Relaxed structures: Zr3Co2Cu

Biaxial strain was applied to Zr3Co2Cu in the (001) plane. Positive strain is tensile. The atoms and the rest of the lattice relaxed, so that the only stress is the imposed one.

Zr3Co2Cu (P4/mmm), relaxed in PBEsol (GPAW):
{"group": "P4/mmm", "cell": {"a": 3.174, "c": 9.45}, "sites": [["Co", "2h", 0.5, 0.5, 0.1616], ["Cu", "1d", 0.5, 0.5, 0.5], ["Zr", "1a", 0, 0, 0], ["Zr", "2g", 0, 0, 0.3241]]}

Zr3Co2Cu (P4/mmm), -0.5% biaxial strain in the (001) plane, relaxed in r2SCAN (VASP):
{"group": "P4/mmm", "cell": {"a": 3.184, "c": 9.597}, "sites": [["Co", "2h", 0.5, 0.5, 0.161], ["Cu", "1d", 0.5, 0.5, 0.5], ["Zr", "1a", 0, 0, 0], ["Zr", "2g", 0, 0, 0.3244]]}

Zr3Co2Cu (P4/mmm), -0.5% biaxial strain in the (001) plane, relaxed in PBEsol (GPAW):
{"group": "P4/mmm", "cell": {"a": 3.158, "c": 9.51}, "sites": [["Co", "2h", 0.5, 0.5, 0.1611], ["Cu", "1d", 0.5, 0.5, 0.5], ["Zr", "1a", 0, 0, 0], ["Zr", "2g", 0, 0, 0.3239]]}

Zr3Co2Cu (P4/mmm), +0.5% biaxial strain in the (001) plane, relaxed in r2SCAN (VASP):
{"group": "P4/mmm", "cell": {"a": 3.216, "c": 9.488}, "sites": [["Co", "2h", 0.5, 0.5, 0.1617], ["Cu", "1d", 0.5, 0.5, 0.5], ["Zr", "1a", 0, 0, 0], ["Zr", "2g", 0, 0, 0.3249]]}

Zr3Co2Cu (P4/mmm), +0.5% biaxial strain in the (001) plane, relaxed in PBEsol (GPAW):
{"group": "P4/mmm", "cell": {"a": 3.19, "c": 9.394}, "sites": [["Co", "2h", 0.5, 0.5, 0.1621], ["Cu", "1d", 0.5, 0.5, 0.5], ["Zr", "1a", 0, 0, 0], ["Zr", "2g", 0, 0, 0.3244]]}

Zr3Co2Cu (P4/mmm), +1% biaxial strain in the (001) plane, relaxed in r2SCAN (VASP):
{"group": "P4/mmm", "cell": {"a": 3.232, "c": 9.437}, "sites": [["Co", "2h", 0.5, 0.5, 0.1619], ["Cu", "1d", 0.5, 0.5, 0.5], ["Zr", "1a", 0, 0, 0], ["Zr", "2g", 0, 0, 0.3251]]}

Zr3Co2Cu (P4/mmm), +1% biaxial strain in the (001) plane, relaxed in PBEsol (GPAW):
{"group": "P4/mmm", "cell": {"a": 3.206, "c": 9.339}, "sites": [["Co", "2h", 0.5, 0.5, 0.1625], ["Cu", "1d", 0.5, 0.5, 0.5], ["Zr", "1a", 0, 0, 0], ["Zr", "2g", 0, 0, 0.3247]]}

Zr3Co2Cu (P4/mmm), +1% biaxial strain in the (001) plane, other dimensions held, relaxed in r2SCAN (VASP):
{"group": "P4/mmm", "cell": {"a": 3.232, "c": 9.541}, "sites": [["Co", "2h", 0.5, 0.5, 0.1616], ["Cu", "1d", 0.5, 0.5, 0.5], ["Zr", "1a", 0, 0, 0], ["Zr", "2g", 0, 0, 0.3246]]}

Zr3Co2Cu (P4/mmm), +1% biaxial strain in the (001) plane, other dimensions held, relaxed in PBEsol (GPAW):
{"group": "P4/mmm", "cell": {"a": 3.206, "c": 9.451}, "sites": [["Co", "2h", 0.5, 0.5, 0.162], ["Cu", "1d", 0.5, 0.5, 0.5], ["Zr", "1a", 0, 0, 0], ["Zr", "2g", 0, 0, 0.3241]]}
